Sc4AgZn2In (R-3m)

The starting structure is a calculated one from the Alexandria database (agm004798922).

r2SCAN: meta-GGA DFT (VASP), gave the structure
PBEsol: plane-wave DFT (VASP), relaxed for itself
PET-OMat-S: machine-learned potential, relaxed for itself
SOGGA: plane-wave DFT (VASP), relaxed for itself

Computing times, on virtual CPUs of a shared Intel Xeon server
Method | k-points | One run
r2SCAN (VASP) | 9×9×9 | not given
r2SCAN (GPAW) | 9×9×9 | 28 min on 8 CPUs
PBEsol (VASP) | 9×9×9 | not given
SOGGA (VASP) | 9×9×9 | not given
PET-OMat-S | n/a | under 1 s on 1 CPU
One run is the wall time to compute the 8-atom cell from scratch, at fixed geometry with those k-points, plus any analysis of its bands, orbitals and charges, which differs between methods.

SOGGA is a GGA for solids, which keeps the gradient expansion to second order. The density of states is a broadened average over interpolated bands, and can be 20% or more from the value at the Fermi level itself.

Method | Formation energy (eV/atom) | Volume per atom (Å³) | Bulk modulus (GPa) | Density of states at E_F (states/eV per atom)
r2SCAN | −0.409 | 19.96 | n/a | 0.71
PBEsol | −0.380 | 19.36 | n/a | 0.88
PET-OMat-S | −0.362 | 20.30 | 72 | n/a
SOGGA | −0.372 | 19.26 | n/a | 0.86

It has no band gap in r2SCAN, and the states at the Fermi level are mainly Sc d.

At 0 K, PET-OMat-S finds no imaginary vibration in a supercell of 64 atoms.

{"space_group": "R-3m (No. 166, hexagonal axes)", "abc_angstrom": [4.834, 4.834, 23.676], "angles": [90, 90, 120], "sites": [["Sc", "6c", 0, 0, 0.1216], ["Sc", "6c", 0, 0, 0.3721], ["Zn", "6c", 0, 0, 0.2497], ["Ag", "3a", 0, 0, 0], ["In", "3b", 0, 0, 0.5]]}